Relaxed structures: Si5GeN8

In Si5GeN8, one N atom in 16 (site 1 of 8) was replaced by C, O or S. All runs used one cell of 28 atoms, in which the atoms and the lattice relaxed.

C substituting for N (site 1 of 8) in Si5GeN8 (Pm), 1 in 16, spin-polarized, relaxed in PBE (VASP):
28
Lattice="0 0 5.8972 7.7702 0.0083 0 -3.8779 6.7727 -2.9486" pbc="T T T"
N -1.506 6.659 -2.212
N 1.432 2.027 -0.737
Si -0.193 2.673 -0.737
C 0.064 4.479 -0.737
N 4.839 4.476 -0.737
Si 1.712 5.269 -0.737
Ge -1.453 5.596 -0.737
Si 5.295 1.199 0.739
Si 2.265 1.606 0.738
N -1.023 2.194 0.743
N 3.887 2.251 0.74
Si 4.078 3.99 0.74
N -1.506 6.659 0.737
N 2.518 4.792 0.753
N 5.354 0.243 2.211
N 1.427 2.076 2.211
Si -0.201 2.727 2.211
N 4.901 4.443 2.211
N 0.056 4.48 2.211
Si 1.655 5.236 2.211
Ge -1.434 5.607 2.211
Si 5.295 1.199 3.684
Si 2.265 1.606 3.685
N -1.023 2.194 3.68
N 3.887 2.251 3.683
Si 4.078 3.99 3.682
N 2.518 4.792 3.67
N 5.309 0.219 5.16

O substituting for N (site 1 of 8) in Si5GeN8 (Pm), 1 in 16, relaxed in PBE (VASP):
28
Lattice="0 0 5.9078 7.7918 -0.0864 0 -3.9711 6.8182 -2.9539" pbc="T T T"
N -1.66 6.694 -2.234
N 1.416 2.011 -0.738
Si -0.181 2.659 -0.738
O 0.291 4.284 -0.738
N 4.734 4.404 -0.738
Si 1.712 5.205 -0.738
Ge -1.547 5.624 -0.738
Si 5.277 1.142 0.741
Si 2.234 1.578 0.743
N -1.054 2.256 0.734
Si 4.024 3.934 0.75
N 3.865 2.189 0.757
N 2.474 4.777 0.771
N -1.66 6.694 0.757
N 5.327 0.128 2.215
N 1.39 2.082 2.215
Si -0.226 2.777 2.215
N 4.857 4.364 2.215
N -0.004 4.52 2.215
Si 1.593 5.24 2.215
Ge -1.511 5.631 2.215
Si 5.277 1.142 3.69
Si 2.234 1.578 3.688
N 3.865 2.189 3.674
N -1.054 2.256 3.697
Si 4.024 3.934 3.681
N 2.474 4.777 3.66
N 5.319 0.176 5.169

S substituting for N (site 1 of 8) in Si5GeN8 (Pm), 1 in 16, relaxed in PBE (VASP):
28
Lattice="0 0 5.8997 7.7723 0.0539 0 -3.8394 6.8483 -2.9498" pbc="T T T"
N -1.615 6.78 -2.241
N 1.539 2.226 -0.737
Si -0.138 2.678 -0.737
N 4.895 4.46 -0.737
S -0.109 4.764 -0.737
Si 1.893 5.344 -0.737
Ge -2.64 6.305 -0.737
Si 5.401 1.188 0.739
Si 2.331 1.655 0.711
N -0.935 2.165 0.743
N 3.979 2.227 0.743
Si 4.165 3.965 0.757
N 2.628 4.827 0.771
N -1.615 6.78 0.766
N 5.494 0.241 2.212
N 1.515 2.143 2.212
Si -0.139 2.786 2.212
N 5.012 4.426 2.212
N 0.123 4.528 2.212
Si 1.718 5.269 2.212
Ge -1.391 5.651 2.212
Si 5.401 1.188 3.686
Si 2.331 1.655 3.714
N -0.935 2.165 3.682
N 3.979 2.227 3.682
Si 4.165 3.965 3.668
N 2.628 4.827 3.654
N 5.382 0.199 5.162
